Relaxed structures: MgCd3O4

The amount of Y in MgCd3O4 was varied, by putting it in place of one Cd atom in cells of 32 and 16 atoms. In each cell the atoms and the lattice relaxed.

MgCd3O4 (P-43m), relaxed in PBEsol (Quantum ESPRESSO):
{"group": "P-43m", "cell": {"a": 4.937}, "sites": [["Cd", "3c", 0, 0.5, 0.5], ["Mg", "1a", 0, 0, 0], ["O", "4e", 0.232, 0.232, 0.232]]}

Y substituting for Cd in MgCd3O4 (P-43m), 8.33% Y, relaxed in PBEsol (Quantum ESPRESSO):
{"group": "I-42m", "cell": {"a": 9.9, "c": 9.901}, "sites": [["Cd", "2a", 0, 0, 0], ["Cd", "4c", 0, 0.5, 0], ["Cd", "16j", 0.0014, 0.2532, 0.7538], ["Mg", "8i", 0.249, 0.249, 0.0019], ["O", "8i", 0.1302, 0.1302, 0.6134], ["O", "8i", 0.1338, 0.1338, 0.1172], ["O", "16j", 0.1328, 0.363, 0.3852], ["Y", "2b", 0, 0, 0.5]]}

Y substituting for Cd in MgCd3O4 (P-43m), 16.7% Y, relaxed in PBEsol (Quantum ESPRESSO):
{"group": "I-4m2", "cell": {"a": 7.021, "c": 9.939}, "sites": [["Cd", "2c", 0, 0.5, 0.25], ["Cd", "8g", 0.2448, 0.2448, 0.5], ["Mg", "4e", 0, 0, 0.2454], ["O", "8i", 0, 0.2284, 0.3623], ["O", "8i", 0, 0.2406, 0.8648], ["Y", "2d", 0, 0.5, 0.75]]}
